Relaxed structures: ZrTiSnS6

A uniaxial stress strained ZrTiSnS6 along [11-20]. Positive strain is tensile. The atoms and the rest of the lattice relaxed, so that the only stress is the imposed one.

ZrTiSnS6 (P3m1), -2% uniaxial strain along [11-20], relaxed in r2SCAN+D3(BJ):
{"group": "Cm", "cell": {"a": 6.241, "b": 3.517, "c": 17.535, "beta": 90.31}, "sites": [["S", "2a", 0.1662, 0.5, 0.5845], ["S", "2a", 0.1667, 0.5, 0.9247], ["S", "2a", 0.1671, 0.5, 0.244], ["S", "2a", 0.3323, 0, 0.4141], ["S", "2a", 0.3336, 0, 0.7551], ["S", "2a", 0.334, 0, 0.0776], ["Sn", "2a", 0.4999, 0.5, 0.6698], ["Ti", "2a", 0.0005, 0, 0.0011], ["Zr", "2a", 0.4997, 0.5, 0.3291]]}

ZrTiSnS6 (P3m1), -2% uniaxial strain along [11-20], relaxed in rVV10:
{"group": "Cm", "cell": {"a": 6.328, "b": 3.565, "c": 17.474, "beta": 90.27}, "sites": [["S", "2a", 0.1662, 0.5, 0.9234], ["S", "2a", 0.1664, 0.5, 0.5822], ["S", "2a", 0.1673, 0.5, 0.2433], ["S", "2a", 0.3323, 0, 0.4153], ["S", "2a", 0.3334, 0, 0.7576], ["S", "2a", 0.3335, 0, 0.0782], ["Sn", "2a", 0.4999, 0.5, 0.6699], ["Ti", "2a", 0.0011, 0, 0.0008], ["Zr", "2a", 0.4999, 0.5, 0.3293]]}

ZrTiSnS6 (P3m1), -2% uniaxial strain along [11-20], relaxed in HSE06+D3(BJ):
{"group": "Cm", "cell": {"a": 6.161, "b": 3.472, "c": 16.95, "beta": 90.34}, "sites": [["S", "2a", 0.1663, 0.5, 0.5816], ["S", "2a", 0.1666, 0.5, 0.9221], ["S", "2a", 0.1675, 0.5, 0.2411], ["S", "2a", 0.3328, 0, 0.4175], ["S", "2a", 0.3332, 0, 0.7575], ["S", "2a", 0.3338, 0, 0.0802], ["Sn", "2a", 0.4998, 0.5, 0.6695], ["Ti", "2a", 0.0001, 0, 0.0011], ["Zr", "2a", 0.4999, 0.5, 0.3293]]}

ZrTiSnS6 (P3m1), -1% uniaxial strain along [11-20], relaxed in r2SCAN+D3(BJ):
{"group": "Cm", "cell": {"a": 6.229, "b": 3.553, "c": 17.503, "beta": 90.15}, "sites": [["S", "2a", 0.1662, 0.5, 0.5847], ["S", "2a", 0.1667, 0.5, 0.2442], ["S", "2a", 0.167, 0.5, 0.9248], ["S", "2a", 0.3326, 0, 0.4139], ["S", "2a", 0.3333, 0, 0.7551], ["S", "2a", 0.334, 0, 0.0773], ["Sn", "2a", 0.4997, 0.5, 0.6699], ["Ti", "2a", 0.0008, 0, 0.001], ["Zr", "2a", 0.4996, 0.5, 0.3291]]}

ZrTiSnS6 (P3m1), -1% uniaxial strain along [11-20], relaxed in rVV10 (doubtful: the cells may differ in a second way, such as a distortion that only some of them made, so their differences needn't come from the stated change):
{"group": "Cm", "cell": {"a": 6.32, "b": 3.602, "c": 17.445, "beta": 90.12}, "sites": [["S", "2a", 0.1673, 0.5, 0.9234], ["S", "2a", 0.1683, 0.5, 0.5823], ["S", "2a", 0.1693, 0.5, 0.2437], ["S", "2a", 0.335, 0, 0.4151], ["S", "2a", 0.3351, 0, 0.7574], ["S", "2a", 0.3366, 0, 0.0782], ["Sn", "2a", 0.0017, 0, 0.6698], ["Ti", "2a", 0.4846, 0.5, 0.0006], ["Zr", "2a", 0.0019, 0, 0.3294]]}

ZrTiSnS6 (P3m1), -1% uniaxial strain along [11-20], relaxed in HSE06+D3(BJ):
{"group": "Cm", "cell": {"a": 6.149, "b": 3.507, "c": 16.92, "beta": 90.17}, "sites": [["S", "2a", 0.1662, 0.5, 0.5818], ["S", "2a", 0.1669, 0.5, 0.2413], ["S", "2a", 0.1669, 0.5, 0.9224], ["S", "2a", 0.3329, 0, 0.4172], ["S", "2a", 0.3332, 0, 0.7573], ["S", "2a", 0.334, 0, 0.08], ["Sn", "2a", 0.4997, 0.5, 0.6695], ["Ti", "2a", 0.0005, 0, 0.0012], ["Zr", "2a", 0.4999, 0.5, 0.3292]]}

ZrTiSnS6 (P3m1), +1% uniaxial strain along [11-20], relaxed in r2SCAN+D3(BJ):
{"group": "Cm", "cell": {"a": 6.203, "b": 3.625, "c": 17.434, "beta": 90.16}, "sites": [["S", "2a", 0.1663, 0.5, 0.4136], ["S", "2a", 0.1665, 0.5, 0.0767], ["S", "2a", 0.1669, 0.5, 0.7549], ["S", "2a", 0.3328, 0, 0.9251], ["S", "2a", 0.333, 0, 0.585], ["S", "2a", 0.3336, 0, 0.2447], ["Sn", "2a", 0.5, 0.5, 0.67], ["Ti", "2a", 0.0009, 0, 0.0009], ["Zr", "2a", 0, 0, 0.3291]]}

ZrTiSnS6 (P3m1), +1% uniaxial strain along [11-20], relaxed in rVV10 (doubtful: the cells may differ in a second way, such as a distortion that only some of them made, so their differences needn't come from the stated change):
{"group": "Cm", "cell": {"a": 6.294, "b": 3.674, "c": 17.364, "beta": 90.17}, "sites": [["S", "2a", 0.1638, 0.5, 0.4148], ["S", "2a", 0.1644, 0.5, 0.0775], ["S", "2a", 0.1651, 0.5, 0.7574], ["S", "2a", 0.3308, 0, 0.2441], ["S", "2a", 0.3309, 0, 0.5826], ["S", "2a", 0.3328, 0, 0.9234], ["Sn", "2a", 0.498, 0.5, 0.67], ["Ti", "2a", 0.0168, 0, 0.0007], ["Zr", "2a", 0.4975, 0.5, 0.3295]]}

ZrTiSnS6 (P3m1), +1% uniaxial strain along [11-20], relaxed in HSE06+D3(BJ):
{"group": "Cm", "cell": {"a": 6.124, "b": 3.578, "c": 16.85, "beta": 90.17}, "sites": [["S", "2a", 0.1663, 0.5, 0.4169], ["S", "2a", 0.1668, 0.5, 0.0795], ["S", "2a", 0.167, 0.5, 0.7572], ["S", "2a", 0.333, 0, 0.9226], ["S", "2a", 0.3333, 0, 0.5821], ["S", "2a", 0.3336, 0, 0.2417], ["Sn", "2a", 0.0002, 0, 0.6697], ["Ti", "2a", 0.4998, 0.5, 0.001], ["Zr", "2a", 0.5, 0.5, 0.3293]]}

ZrTiSnS6 (P3m1), +2% uniaxial strain along [11-20], relaxed in r2SCAN+D3(BJ):
{"group": "Cm", "cell": {"a": 6.19, "b": 3.66, "c": 17.397, "beta": 90.32}, "sites": [["S", "2a", 0.1657, 0.5, 0.4134], ["S", "2a", 0.167, 0.5, 0.0764], ["S", "2a", 0.1671, 0.5, 0.7549], ["S", "2a", 0.3324, 0, 0.5852], ["S", "2a", 0.3329, 0, 0.9252], ["S", "2a", 0.3336, 0, 0.2449], ["Sn", "2a", 0.4998, 0.5, 0.67], ["Ti", "2a", 0.0018, 0, 0.0008], ["Zr", "2a", 0.4997, 0.5, 0.3291]]}

ZrTiSnS6 (P3m1), +2% uniaxial strain along [11-20], relaxed in rVV10 (doubtful: the cells may differ in a second way, such as a distortion that only some of them made, so their differences needn't come from the stated change):
{"group": "Cm", "cell": {"a": 6.28, "b": 3.711, "c": 17.316, "beta": 90.33}, "sites": [["S", "2a", 0.1633, 0.5, 0.4148], ["S", "2a", 0.1647, 0.5, 0.0771], ["S", "2a", 0.1655, 0.5, 0.7575], ["S", "2a", 0.3306, 0, 0.5827], ["S", "2a", 0.331, 0, 0.2443], ["S", "2a", 0.3325, 0, 0.9234], ["Sn", "2a", 0.4981, 0.5, 0.6701], ["Ti", "2a", 0.0171, 0, 0.0007], ["Zr", "2a", 0.4973, 0.5, 0.3295]]}

ZrTiSnS6 (P3m1), +2% uniaxial strain along [11-20], relaxed in HSE06+D3(BJ):
{"group": "Cm", "cell": {"a": 6.11, "b": 3.614, "c": 16.813, "beta": 90.35}, "sites": [["S", "2a", 0.1659, 0.5, 0.4167], ["S", "2a", 0.1672, 0.5, 0.0792], ["S", "2a", 0.1673, 0.5, 0.7571], ["S", "2a", 0.3329, 0, 0.5823], ["S", "2a", 0.333, 0, 0.9227], ["S", "2a", 0.3337, 0, 0.2419], ["Sn", "2a", 0.0001, 0, 0.6697], ["Ti", "2a", 0.0001, 0, 0.0009], ["Zr", "2a", 0.4998, 0.5, 0.3293]]}

ZrTiSnS6 (P3m1), +2% uniaxial strain along [11-20], other dimensions held, relaxed in r2SCAN+D3(BJ):
{"group": "Cm", "cell": {"a": 6.216, "b": 3.66, "c": 17.459, "beta": 90.0}, "sites": [["S", "2a", 0.1646, 0.5, 0.5871], ["S", "2a", 0.1661, 0.5, 0.924], ["S", "2a", 0.1669, 0.5, 0.2455], ["S", "2a", 0.334, 0, 0.0744], ["S", "2a", 0.3343, 0, 0.4144], ["S", "2a", 0.3343, 0, 0.7547], ["Sn", "2a", 0.0006, 0, 0.3299], ["Ti", "2a", 0.4998, 0.5, 0.9992], ["Zr", "2a", 0.4994, 0.5, 0.6709]]}

ZrTiSnS6 (P3m1), +2% uniaxial strain along [11-20], other dimensions held, relaxed in rVV10:
{"group": "Cm", "cell": {"a": 6.301, "b": 3.711, "c": 17.39, "beta": 90.0}, "sites": [["S", "2a", 0.1648, 0.5, 0.5859], ["S", "2a", 0.1656, 0.5, 0.2429], ["S", "2a", 0.1676, 0.5, 0.9233], ["S", "2a", 0.3328, 0, 0.4168], ["S", "2a", 0.3344, 0, 0.7554], ["S", "2a", 0.3352, 0, 0.0757], ["Sn", "2a", 0.4991, 0.5, 0.3299], ["Ti", "2a", 0.001, 0, 0.9994], ["Zr", "2a", 0.4996, 0.5, 0.6707]]}

ZrTiSnS6 (P3m1), +2% uniaxial strain along [11-20], other dimensions held, relaxed in HSE06+D3(BJ):
{"group": "Cm", "cell": {"a": 6.136, "b": 3.614, "c": 16.887, "beta": 90.0}, "sites": [["S", "2a", 0.1647, 0.5, 0.5839], ["S", "2a", 0.1653, 0.5, 0.2434], ["S", "2a", 0.1671, 0.5, 0.9212], ["S", "2a", 0.3329, 0, 0.4173], ["S", "2a", 0.3345, 0, 0.7576], ["S", "2a", 0.335, 0, 0.0767], ["Sn", "2a", 0.4991, 0.5, 0.3303], ["Ti", "2a", 0.0018, 0, 0.9989], ["Zr", "2a", 0.4995, 0.5, 0.6708]]}
